Relaxed structures: Ti7VC4

The amount of Zr in Ti7VC4 was varied, by putting it in place of one Ti atom (site 2 of 3) in cells of 24 and 12 atoms. In each cell the atoms and the lattice relaxed.

Ti7VC4 (R3m), relaxed in r2SCAN+SOC:
{"group": "R3m", "cell": {"a": 6.041, "c": 14.861}, "sites": [["C", "3a", 0, 0, 0.875], ["C", "9b", 0.1691, 0.3382, 0.7098], ["Ti", "3a", 0, 0, 0.6337], ["Ti", "9b", 0.0124, 0.5062, 0.6256], ["Ti", "9b", 0.1732, 0.3463, 0.4576], ["V", "3a", 0, 0, 0.1121]]}

Ti7VC4 (R3m), relaxed in HSE06:
{"group": "R3m", "cell": {"a": 6.009, "c": 14.792}, "sites": [["C", "3a", 0, 0, 0.875], ["C", "9b", 0.1692, 0.3384, 0.7099], ["Ti", "3a", 0, 0, 0.6344], ["Ti", "9b", 0.014, 0.507, 0.6258], ["Ti", "9b", 0.1738, 0.3477, 0.4574], ["V", "3a", 0, 0, 0.1113]]}

Ti7VC4 (R3m), relaxed in HSE12s:
{"group": "R3m", "cell": {"a": 5.992, "c": 14.761}, "sites": [["C", "3a", 0, 0, 0.125], ["C", "9b", 0.0056, 0.5028, 0.6233], ["Ti", "3a", 0, 0, 0.3655], ["Ti", "9b", 0.0138, 0.5069, 0.8758], ["Ti", "9b", 0.1735, 0.3469, 0.7077], ["V", "3a", 0, 0, 0.8889]]}

Zr substituting for Ti (site 2 of 3) in Ti7VC4 (R3m), 7.14% Zr, relaxed in r2SCAN:
{"group": "R3m", "cell": {"a": 6.09, "c": 29.86}, "sites": [["C", "3a", 0, 0, 0.0624], ["C", "3a", 0, 0, 0.5627], ["C", "9b", 0.1693, 0.3387, 0.6456], ["C", "9b", 0.1722, 0.3444, 0.1434], ["Ti", "3a", 0, 0, 0.6836], ["Ti", "9b", 0.0141, 0.5071, 0.6872], ["Ti", "9b", 0.0164, 0.5082, 0.1864], ["Ti", "9b", 0.1737, 0.3474, 0.7708], ["Ti", "9b", 0.1755, 0.3511, 0.2723], ["V", "3a", 0, 0, 0.4426], ["V", "3a", 0, 0, 0.9443], ["Zr", "3a", 0, 0, 0.1874]]}

Zr substituting for Ti (site 2 of 3) in Ti7VC4 (R3m), 7.14% Zr, relaxed in PBEsol:
{"group": "R3m", "cell": {"a": 6.039, "c": 29.596}, "sites": [["C", "3a", 0, 0, 0.4374], ["C", "3a", 0, 0, 0.9376], ["C", "9b", 0.0051, 0.5025, 0.6877], ["C", "9b", 0.0107, 0.5053, 0.1899], ["Ti", "3a", 0, 0, 0.3161], ["Ti", "9b", 0.0129, 0.5065, 0.5626], ["Ti", "9b", 0.0165, 0.5083, 0.0611], ["Ti", "9b", 0.1731, 0.3461, 0.6461], ["Ti", "9b", 0.1743, 0.3485, 0.1469], ["V", "3a", 0, 0, 0.056], ["V", "3a", 0, 0, 0.5579], ["Zr", "3a", 0, 0, 0.8123]]}

Zr substituting for Ti (site 2 of 3) in Ti7VC4 (R3m), 7.14% Zr, relaxed in r2SCAN+SOC:
{"group": "R3m", "cell": {"a": 6.091, "c": 29.862}, "sites": [["C", "3a", 0, 0, 0.0624], ["C", "3a", 0, 0, 0.5627], ["C", "9b", 0.1694, 0.3387, 0.6456], ["C", "9b", 0.1722, 0.3444, 0.1434], ["Ti", "3a", 0, 0, 0.6836], ["Ti", "9b", 0.0144, 0.5072, 0.6871], ["Ti", "9b", 0.0165, 0.5083, 0.1864], ["Ti", "9b", 0.1738, 0.3476, 0.7709], ["Ti", "9b", 0.1756, 0.3512, 0.2723], ["V", "3a", 0, 0, 0.4427], ["V", "3a", 0, 0, 0.9443], ["Zr", "3a", 0, 0, 0.1874]]}

Zr substituting for Ti (site 2 of 3) in Ti7VC4 (R3m), 7.14% Zr, relaxed in HSE06:
{"group": "R3m", "cell": {"a": 6.059, "c": 29.716}, "sites": [["C", "3a", 0, 0, 0.4373], ["C", "3a", 0, 0, 0.9375], ["C", "9b", 0.0056, 0.5028, 0.6878], ["C", "9b", 0.0117, 0.5058, 0.19], ["Ti", "3a", 0, 0, 0.3167], ["Ti", "9b", 0.0154, 0.5077, 0.5624], ["Ti", "9b", 0.0192, 0.5096, 0.061], ["Ti", "9b", 0.1746, 0.3492, 0.6463], ["Ti", "9b", 0.1756, 0.3511, 0.1469], ["V", "3a", 0, 0, 0.0553], ["V", "3a", 0, 0, 0.5569], ["Zr", "3a", 0, 0, 0.813]]}

Zr substituting for Ti (site 2 of 3) in Ti7VC4 (R3m), 7.14% Zr, relaxed in HSE12s:
{"group": "R3m", "cell": {"a": 6.044, "c": 29.661}, "sites": [["C", "3a", 0, 0, 0.0625], ["C", "3a", 0, 0, 0.5627], ["C", "9b", 0.1697, 0.3395, 0.6455], ["C", "9b", 0.173, 0.3459, 0.1432], ["Ti", "3a", 0, 0, 0.6832], ["Ti", "9b", 0.0155, 0.5078, 0.6871], ["Ti", "9b", 0.0175, 0.5088, 0.1865], ["Ti", "9b", 0.1742, 0.3484, 0.7709], ["Ti", "9b", 0.1761, 0.3521, 0.2723], ["V", "3a", 0, 0, 0.4431], ["V", "3a", 0, 0, 0.9449], ["Zr", "3a", 0, 0, 0.187]]}

Zr substituting for Ti (site 2 of 3) in Ti7VC4 (R3m), 14.3% Zr, relaxed in r2SCAN:
{"group": "R3m", "cell": {"a": 6.14, "c": 14.995}, "sites": [["C", "3a", 0, 0, 0.1252], ["C", "9b", 0.0117, 0.5058, 0.6211], ["Ti", "9b", 0.0191, 0.5096, 0.8771], ["Ti", "9b", 0.1758, 0.3516, 0.7061], ["V", "3a", 0, 0, 0.8862], ["Zr", "3a", 0, 0, 0.3756]]}

Zr substituting for Ti (site 2 of 3) in Ti7VC4 (R3m), 14.3% Zr, relaxed in PBEsol:
{"group": "R3m", "cell": {"a": 6.087, "c": 14.862}, "sites": [["C", "3a", 0, 0, 0.125], ["C", "9b", 0.0112, 0.5056, 0.6213], ["Ti", "9b", 0.0178, 0.5089, 0.877], ["Ti", "9b", 0.1751, 0.3502, 0.7062], ["V", "3a", 0, 0, 0.8853], ["Zr", "3a", 0, 0, 0.3761]]}

Zr substituting for Ti (site 2 of 3) in Ti7VC4 (R3m), 14.3% Zr, relaxed in r2SCAN+SOC:
{"group": "R3m", "cell": {"a": 6.14, "c": 14.995}, "sites": [["C", "3a", 0, 0, 0.1252], ["C", "9b", 0.0117, 0.5059, 0.6211], ["Ti", "9b", 0.0192, 0.5096, 0.8771], ["Ti", "9b", 0.1758, 0.3516, 0.7061], ["V", "3a", 0, 0, 0.8862], ["Zr", "3a", 0, 0, 0.3756]]}

Zr substituting for Ti (site 2 of 3) in Ti7VC4 (R3m), 14.3% Zr, relaxed in HSE06:
{"group": "R3m", "cell": {"a": 6.109, "c": 14.918}, "sites": [["C", "3a", 0, 0, 0.1253], ["C", "9b", 0.0122, 0.5061, 0.621], ["Ti", "9b", 0.0202, 0.5101, 0.8772], ["Ti", "9b", 0.1765, 0.3529, 0.7061], ["V", "3a", 0, 0, 0.887], ["Zr", "3a", 0, 0, 0.3749]]}

Zr substituting for Ti (site 2 of 3) in Ti7VC4 (R3m), 14.3% Zr, relaxed in HSE12s:
{"group": "R3m", "cell": {"a": 6.095, "c": 14.894}, "sites": [["C", "3a", 0, 0, 0.1254], ["C", "9b", 0.0131, 0.5066, 0.6207], ["Ti", "9b", 0.0199, 0.51, 0.8772], ["Ti", "9b", 0.1764, 0.3528, 0.7062], ["V", "3a", 0, 0, 0.8872], ["Zr", "3a", 0, 0, 0.375]]}
